Relaxed structures: SrAg2GaSn

One point defect at a time was put into SrAg2GaSn: Ag-on-Ga antisite; Sr vacancy; Ga interstitial. The perfect cell has 25 atoms. Its lattice was held, and the atoms relaxed.

A neutral Ag-on-Ga antisite in SrAg2GaSn (Imm2), 25-atom cell, relaxed in r2SCAN:
25
Lattice="6.6168 2.2934 -5.8132 6.6168 2.2934 5.8132 2.2056 -6.8802 -5.8132" pbc="T T T"
Ag 6.627 -4.638 -8.971
Sn 8.827 -2.277 -8.707
Sr 6.623 -2.325 -5.823
Sr 10.999 -2.322 -5.763
Ga 4.364 -4.573 -4.583
Ga 4.458 -0.014 -4.583
Ga 13.236 -0.069 -4.522
Ga 8.82 0.069 -4.522
Ag 4.411 -2.293 -3.153
Ag 8.812 2.344 -3.157
Ag 8.77 -2.166 -3.02
Sn 6.532 -4.541 -2.889
Sn 6.612 -0.017 -2.894
Sn 11.028 0 -2.883
Ag 11.038 -2.32 -1.325
Ag 6.617 2.293 -1.319
Ag 11.018 2.32 -1.325
Ag 2.274 -2.296 -1.245
Ag 6.549 -2.291 -1.245
Sr 8.816 0.032 -0.01
Sr 4.441 0.028 0.05
Ag 6.617 2.293 1.408
Ag 6.669 -0.127 2.794
Sn 8.907 2.247 2.924
Sr 6.617 2.293 5.753

A neutral Ag-on-Ga antisite in SrAg2GaSn (Imm2), 25-atom cell, relaxed in PBEsol:
25
Lattice="6.4987 2.2476 -5.833 6.4987 2.2476 5.833 2.1662 -6.7427 -5.833" pbc="T T T"
Ag 6.496 -4.536 -8.989
Sn 8.685 -2.216 -8.739
Sr 6.514 -2.273 -5.849
Sr 10.798 -2.277 -5.792
Ga 4.315 -4.481 -4.612
Ga 13.003 -0.052 -4.558
Ga 4.35 -0.015 -4.612
Ga 8.66 0.052 -4.558
Ag 4.332 -2.248 -3.151
Ag 8.668 2.289 -3.156
Ag 8.625 -2.139 -3.015
Sn 6.45 -4.455 -2.888
Sn 6.479 -0.031 -2.906
Sn 10.831 0 -2.887
Ag 10.85 -2.268 -1.305
Ag 6.499 2.248 -1.346
Ag 10.813 2.268 -1.305
Ag 6.427 -2.25 -1.237
Ag 2.238 -2.245 -1.237
Sr 4.366 0.029 0.041
Sr 8.649 0.025 -0.016
Ag 6.499 2.248 1.348
Ag 6.539 -0.109 2.818
Sn 8.714 2.207 2.945
Sr 6.499 2.248 5.796

A neutral Sr vacancy in SrAg2GaSn (Imm2), 25-atom cell, relaxed in r2SCAN:
24
Lattice="6.6168 2.2934 -5.8132 6.6168 2.2934 5.8132 2.2056 -6.8802 -5.8132" pbc="T T T"
Ag 6.69 -4.594 -8.995
Sn 8.824 -2.367 -8.741
Sr 6.615 -2.276 -5.792
Sr 11.049 -2.296 -5.787
Ga 4.423 -4.574 -4.533
Ga 4.399 -0.013 -4.533
Ga 8.826 0.004 -4.526
Ga 13.23 -0.004 -4.526
Ag 8.749 2.3 -3.181
Ag 4.411 -2.293 -3.146
Ag 8.828 -2.294 -3.139
Sn 11.028 0 -2.866
Sn 6.615 0.073 -2.927
Sn 6.618 -4.563 -2.835
Ag 2.226 -2.344 -1.28
Ag 11.057 -2.309 -1.28
Ag 6.596 -2.243 -1.28
Ag 10.998 2.309 -1.28
Ag 6.617 2.293 -1.214
Sr 4.39 0.003 0.027
Sr 8.824 -0.017 0.021
Ga 6.617 2.293 1.334
Ag 6.611 0 2.675
Sn 8.821 2.269 2.978

A neutral Sr vacancy in SrAg2GaSn (Imm2), 25-atom cell, relaxed in PBEsol:
24
Lattice="6.4987 2.2476 -5.833 6.4987 2.2476 5.833 2.1662 -6.7427 -5.833" pbc="T T T"
Ag 6.526 -4.502 -8.966
Sn 8.651 -2.311 -8.752
Sr 6.496 -2.237 -5.814
Sr 10.844 -2.249 -5.826
Ga 4.327 -4.505 -4.562
Ga 4.338 0.01 -4.562
Ga 8.658 0.037 -4.588
Ga 13.005 -0.037 -4.588
Ag 4.332 -2.248 -3.14
Ag 8.676 -2.231 -3.144
Ag 8.638 2.254 -3.133
Sn 10.831 0 -2.889
Sn 6.512 0.064 -2.919
Sn 6.506 -4.489 -2.85
Ag 2.173 -2.281 -1.288
Ag 10.836 -2.251 -1.259
Ag 6.492 -2.214 -1.288
Ag 10.827 2.251 -1.259
Ag 6.499 2.248 -1.219
Sr 4.319 0.001 0.007
Sr 8.667 -0.01 0.019
Ga 6.499 2.248 1.301
Ag 6.488 -0.017 2.689
Sn 8.657 2.241 2.983

A neutral Ga interstitial in SrAg2GaSn (Imm2), 25-atom cell, relaxed in r2SCAN:
26
Lattice="6.6168 2.2934 -5.8132 6.6168 2.2934 5.8132 2.2056 -6.8802 -5.8132" pbc="T T T"
Ag 6.297 -4.592 -8.697
Sn 8.839 -2.036 -8.497
Sr 6.607 -2.326 -5.859
Sr 11.039 -2.252 -5.79
Sr 6.617 2.293 -4.78
Ga 4.236 -4.497 -4.559
Ga 4.586 -0.09 -4.559
Ga 8.836 0.032 -4.398
Ga 13.22 -0.032 -4.398
Ag 8.744 -2.286 -3.264
Sn 6.405 -4.536 -3.081
Ag 4.411 -2.293 -2.944
Ag 9.143 2.299 -2.884
Sn 6.6 -0.258 -2.684
Sn 11.028 0 -2.736
Ag 6.617 2.293 -1.441
Ag 10.645 -2.53 -1.215
Ag 11.411 2.53 -1.215
Ag 6.868 -2.56 -1.104
Ag 1.954 -2.027 -1.104
Sr 4.401 -0.042 0.024
Sr 8.832 0.032 -0.046
Ga 6.617 2.293 1.142
Ag 6.695 -0.008 2.549
Sn 9.034 2.242 2.732
Ga 6.617 2.293 3.986

A neutral Ga interstitial in SrAg2GaSn (Imm2), 25-atom cell, relaxed in PBEsol:
26
Lattice="6.4987 2.2476 -5.833 6.4987 2.2476 5.833 2.1662 -6.7427 -5.833" pbc="T T T"
Ag 6.203 -4.492 -8.708
Sn 8.666 -1.988 -8.516
Sr 6.488 -2.296 -5.875
Sr 10.851 -2.214 -5.826
Sr 6.499 2.248 -4.785
Ga 4.142 -4.394 -4.584
Ga 4.523 -0.102 -4.584
Ga 8.683 0.038 -4.449
Ga 12.979 -0.038 -4.449
Ag 8.616 -2.242 -3.282
Sn 6.288 -4.456 -3.104
Ag 4.332 -2.248 -2.912
Ag 8.96 2.245 -2.875
Sn 6.498 -0.259 -2.683
Sn 10.831 0 -2.741
Ag 6.499 2.248 -1.438
Ag 10.453 -2.481 -1.207
Ag 11.209 2.481 -1.207
Ag 6.789 -2.529 -1.111
Ag 1.876 -1.966 -1.111
Sr 4.313 -0.033 0.007
Sr 8.676 0.049 -0.042
Ga 6.499 2.248 1.126
Ag 6.548 -0.005 2.551
Sn 8.876 2.208 2.729
Ga 6.499 2.248 4.037
